Relaxed structures: VSn2SSe5

Sheets with different numbers of (001) layers were taken from layered VSn2SSe5, stacked as in the bulk. Indices refer to the conventional cell of the ordered crystal (Cm). On the hexagonal axes of the simpler crystal in which S and Se aren't told apart, (001) is of the type {0001}. Each sheet stands free in vacuum, and its atoms and in-plane lattice relaxed.

VSn2SSe5 (Cm), relaxed in r2SCAN+rVV10 (VASP):
{"group": "Cm", "cell": {"a": 6.484, "b": 11.276, "c": 6.002, "beta": 90.7}, "sites": [["S", "2a", 0.3091, 0, 0.7692], ["Se", "2a", 0.2013, 0.5, 0.2459], ["Se", "4b", 0.1514, 0.1493, 0.2498], ["Se", "4b", 0.3397, 0.3421, 0.7473], ["Sn", "4b", 0.4985, 0.1667, 0.0211], ["V", "2a", 0.0104, 0, 0.9484]]}

A sheet of VSn2SSe5 (Cm), 1 layer, relaxed in PBE+D3(BJ) (VASP):
9
Lattice="6.4695 0 0 -3.2347 5.6314 0 0 0 16.0369" pbc="T T F"
Se 1.027 1.797 6.488
Se 4.262 3.835 6.488
S 4.438 0 6.635
V 6.408 0 7.662
Sn 3.242 1.877 8.189
Sn 0.008 3.754 8.189
Se 1.869 0 9.52
Se -0.923 1.625 9.543
Se 2.312 4.006 9.543

A sheet of VSn2SSe5 (Cm), 2 layers, relaxed in PBE+D3(BJ) (VASP):
18
Lattice="6.4594 0 0 -3.2297 5.6282 0 0 0 21.8043" pbc="T T F"
Se 0.949 1.64 6.498
Se -2.281 3.988 6.498
S 4.583 0 6.667
Sn 3.26 1.853 7.85
Sn 0.03 3.776 7.85
V 6.425 0 8.339
Se 2.046 0 9.555
Se -0.999 1.786 9.57
Se 2.23 3.842 9.57
Se 1.058 1.775 12.241
Se -2.172 3.853 12.241
S 4.484 0 12.369
V 6.429 0 13.446
Sn 3.282 1.872 13.929
Sn 0.052 3.757 13.929
Se 1.921 0 15.274
Se -0.886 1.635 15.298
Se 2.343 3.993 15.298

A sheet of VSn2SSe5 (Cm), 2 layers, relaxed in r2SCAN+rVV10 (VASP):
18
Lattice="6.4542 0 0 -3.2271 5.6208 0 0 0 21.8043" pbc="T T F"
Se 0.965 1.674 6.403
Se -2.262 3.947 6.403
S 4.541 0 6.567
Sn 3.253 1.85 7.756
Sn 0.026 3.77 7.756
V 6.419 0 8.215
Se 2.048 0 9.427
Se -1.011 1.792 9.442
Se 2.216 3.829 9.442
Se 1.065 1.784 12.366
Se -2.162 3.837 12.366
S 4.475 0 12.501
V 6.438 0 13.573
Sn 3.281 1.868 14.024
Sn 0.054 3.753 14.024
Se 1.962 0 15.372
Se -0.904 1.668 15.391
Se 2.323 3.952 15.391
